Relaxed structures: Pb3SnRu2O9

Biaxial strain was applied to Pb3SnRu2O9 in the (001) plane. Positive strain is tensile. The atoms and the rest of the lattice relaxed, so that the only stress is the imposed one.

Pb3SnRu2O9 (P4/mmm), +1.5% biaxial strain in the (001) plane, spin-polarized, relaxed in PBEsol:
{"group": "P4/mmm", "cell": {"a": 4.042, "c": 11.846}, "sites": [["O", "1c", 0.5, 0.5, 0], ["O", "2e", 0, 0.5, 0.5], ["O", "2h", 0.5, 0.5, 0.3265], ["O", "4i", 0, 0.5, 0.1635], ["Pb", "1a", 0, 0, 0], ["Pb", "2g", 0, 0, 0.3248], ["Ru", "2h", 0.5, 0.5, 0.1617], ["Sn", "1d", 0.5, 0.5, 0.5]]}

Pb3SnRu2O9 (P4/mmm), +3% biaxial strain in the (001) plane, spin-polarized, relaxed in PBEsol:
{"group": "P4/mmm", "cell": {"a": 4.102, "c": 11.746}, "sites": [["O", "1c", 0.5, 0.5, 0], ["O", "2e", 0, 0.5, 0.5], ["O", "2h", 0.5, 0.5, 0.3268], ["O", "4i", 0, 0.5, 0.1633], ["Pb", "1a", 0, 0, 0], ["Pb", "2g", 0, 0, 0.325], ["Ru", "2h", 0.5, 0.5, 0.1616], ["Sn", "1d", 0.5, 0.5, 0.5]]}

Pb3SnRu2O9 (P4/mmm), +4.5% biaxial strain in the (001) plane, relaxed in PBEsol:
{"group": "P4/mmm", "cell": {"a": 4.162, "c": 11.439}, "sites": [["O", "1c", 0.5, 0.5, 0], ["O", "2e", 0, 0.5, 0.5], ["O", "2h", 0.5, 0.5, 0.3225], ["O", "4i", 0, 0.5, 0.1626], ["Pb", "1a", 0, 0, 0], ["Pb", "2g", 0, 0, 0.3183], ["Ru", "2h", 0.5, 0.5, 0.1577], ["Sn", "1d", 0.5, 0.5, 0.5]]}

Pb3SnRu2O9 (P4/mmm), +4.5% biaxial strain in the (001) plane, other dimensions held, spin-polarized, relaxed in PBEsol:
{"group": "P4/mmm", "cell": {"a": 4.162, "c": 11.959}, "sites": [["O", "1c", 0.5, 0.5, 0], ["O", "2e", 0, 0.5, 0.5], ["O", "2h", 0.5, 0.5, 0.3261], ["O", "4i", 0, 0.5, 0.1625], ["Pb", "1a", 0, 0, 0], ["Pb", "2g", 0, 0, 0.3241], ["Ru", "2h", 0.5, 0.5, 0.1612], ["Sn", "1d", 0.5, 0.5, 0.5]]}
